Relaxed structures: Sr2Au

In Sr2Au, every Au atom was replaced by Cu, Zn or Pd. Each began in the structure of Sr2Au, and the atoms and the lattice relaxed within its symmetry.

Sr2Au (I4/mmm), relaxed in PBEsol (our DFT code):
{"group": "I4/mmm", "cell": {"a": 3.83, "c": 14.004}, "sites": [["Au", "2a", 0, 0, 0], ["Sr", "4e", 0, 0, 0.3722]]}

Sr2Au (I4/mmm), relaxed in LDA (GPAW):
{"group": "I4/mmm", "cell": {"a": 3.775, "c": 13.779}, "sites": [["Au", "2a", 0, 0, 0], ["Sr", "4e", 0, 0, 0.3718]]}

Sr2Au (I4/mmm), relaxed in r2SCAN+SOC (our DFT code):
{"group": "I4/mmm", "cell": {"a": 3.865, "c": 14.358}, "sites": [["Au", "2a", 0, 0, 0], ["Sr", "4e", 0, 0, 0.3739]]}

Sr2Au (I4/mmm), relaxed in rMS-RPBEl (VASP):
{"group": "I4/mmm", "cell": {"a": 3.945, "c": 14.467}, "sites": [["Au", "2a", 0, 0, 0], ["Sr", "4e", 0, 0, 0.3737]]}

Sr2Au (I4/mmm), relaxed in HSE06 (our DFT code):
{"group": "I4/mmm", "cell": {"a": 3.928, "c": 14.278}, "sites": [["Au", "2a", 0, 0, 0], ["Sr", "4e", 0, 0, 0.3725]]}

Sr2Cu (I4/mmm), relaxed in PBEsol (our DFT code) (doubtful: two programs disagree under PBEsol):
{"group": "I4/mmm", "cell": {"a": 3.78, "c": 13.901}, "sites": [["Cu", "2a", 0, 0, 0], ["Sr", "4e", 0, 0, 0.3716]]}

Sr2Cu (I4/mmm), relaxed in LDA (GPAW):
{"group": "I4/mmm", "cell": {"a": 3.709, "c": 13.631}, "sites": [["Cu", "2a", 0, 0, 0], ["Sr", "4e", 0, 0, 0.3713]]}

Sr2Cu (I4/mmm), relaxed in r2SCAN+SOC (our DFT code):
{"group": "I4/mmm", "cell": {"a": 3.841, "c": 14.251}, "sites": [["Cu", "2a", 0, 0, 0], ["Sr", "4e", 0, 0, 0.3728]]}

Sr2Cu (I4/mmm), relaxed in rMS-RPBEl (VASP):
{"group": "I4/mmm", "cell": {"a": 3.917, "c": 14.462}, "sites": [["Cu", "2a", 0, 0, 0], ["Sr", "4e", 0, 0, 0.3724]]}

Sr2Cu (I4/mmm), relaxed in HSE06 (our DFT code):
{"group": "I4/mmm", "cell": {"a": 3.911, "c": 14.423}, "sites": [["Cu", "2a", 0, 0, 0], ["Sr", "4e", 0, 0, 0.3701]]}

Sr2Zn (I4/mmm), relaxed in PBEsol (our DFT code) (doubtful: two programs disagree under PBEsol):
{"group": "I4/mmm", "cell": {"a": 3.888, "c": 13.999}, "sites": [["Sr", "4e", 0, 0, 0.3683], ["Zn", "2a", 0, 0, 0]]}

Sr2Zn (I4/mmm), relaxed in LDA (GPAW):
{"group": "I4/mmm", "cell": {"a": 3.821, "c": 13.768}, "sites": [["Sr", "4e", 0, 0, 0.3683], ["Zn", "2a", 0, 0, 0]]}

Sr2Zn (I4/mmm), relaxed in r2SCAN+SOC (our DFT code):
{"group": "I4/mmm", "cell": {"a": 3.951, "c": 14.339}, "sites": [["Sr", "4e", 0, 0, 0.3703], ["Zn", "2a", 0, 0, 0]]}

Sr2Zn (I4/mmm), relaxed in rMS-RPBEl (VASP):
{"group": "I4/mmm", "cell": {"a": 4.028, "c": 14.507}, "sites": [["Sr", "4e", 0, 0, 0.3692], ["Zn", "2a", 0, 0, 0]]}

Sr2Zn (I4/mmm), relaxed in HSE06 (our DFT code):
{"group": "I4/mmm", "cell": {"a": 4.008, "c": 14.507}, "sites": [["Sr", "4e", 0, 0, 0.3682], ["Zn", "2a", 0, 0, 0]]}

Sr2Pd (I4/mmm), relaxed in PBEsol (our DFT code):
{"group": "I4/mmm", "cell": {"a": 3.75, "c": 14.069}, "sites": [["Pd", "2a", 0, 0, 0], ["Sr", "4e", 0, 0, 0.3753]]}

Sr2Pd (I4/mmm), relaxed in LDA (GPAW):
{"group": "I4/mmm", "cell": {"a": 3.693, "c": 13.867}, "sites": [["Pd", "2a", 0, 0, 0], ["Sr", "4e", 0, 0, 0.375]]}

Sr2Pd (I4/mmm), relaxed in r2SCAN+SOC (our DFT code):
{"group": "I4/mmm", "cell": {"a": 3.808, "c": 14.364}, "sites": [["Pd", "2a", 0, 0, 0], ["Sr", "4e", 0, 0, 0.3762]]}

Sr2Pd (I4/mmm), relaxed in rMS-RPBEl (VASP):
{"group": "I4/mmm", "cell": {"a": 3.88, "c": 14.582}, "sites": [["Pd", "2a", 0, 0, 0], ["Sr", "4e", 0, 0, 0.3768]]}

Sr2Pd (I4/mmm), relaxed in HSE06 (our DFT code):
{"group": "I4/mmm", "cell": {"a": 3.855, "c": 14.391}, "sites": [["Pd", "2a", 0, 0, 0], ["Sr", "4e", 0, 0, 0.3757]]}

Sr2Cu (I4/mmm), held on the lattice of Sr2Au, relaxed in r2SCAN (our DFT code):
{"group": "I4/mmm", "cell": {"a": 3.878, "c": 14.325}, "sites": [["Cu", "2a", 0, 0, 0], ["Sr", "4e", 0, 0, 0.3732]]}

Sr2Cu (I4/mmm), held on the lattice of Sr2Au, relaxed in PBEsol (our DFT code):
{"group": "I4/mmm", "cell": {"a": 3.83, "c": 14.004}, "sites": [["Cu", "2a", 0, 0, 0], ["Sr", "4e", 0, 0, 0.3721]]}

Sr2Cu (I4/mmm), held on the lattice of Sr2Au, relaxed in LDA (GPAW):
{"group": "I4/mmm", "cell": {"a": 3.775, "c": 13.78}, "sites": [["Cu", "2a", 0, 0, 0], ["Sr", "4e", 0, 0, 0.3722]]}

Sr2Cu (I4/mmm), held on the lattice of Sr2Au, relaxed in r2SCAN+SOC (our DFT code):
{"group": "I4/mmm", "cell": {"a": 3.865, "c": 14.357}, "sites": [["Cu", "2a", 0, 0, 0], ["Sr", "4e", 0, 0, 0.3733]]}

Sr2Cu (I4/mmm), held on the lattice of Sr2Au, relaxed in rMS-RPBEl (VASP):
{"group": "I4/mmm", "cell": {"a": 3.943, "c": 14.475}, "sites": [["Cu", "2a", 0, 0, 0], ["Sr", "4e", 0, 0, 0.3725]]}

Sr2Cu (I4/mmm), held on the lattice of Sr2Au, relaxed in HSE06 (our DFT code):
{"group": "I4/mmm", "cell": {"a": 3.928, "c": 14.279}, "sites": [["Cu", "2a", 0, 0, 0], ["Sr", "4e", 0, 0, 0.3699]]}
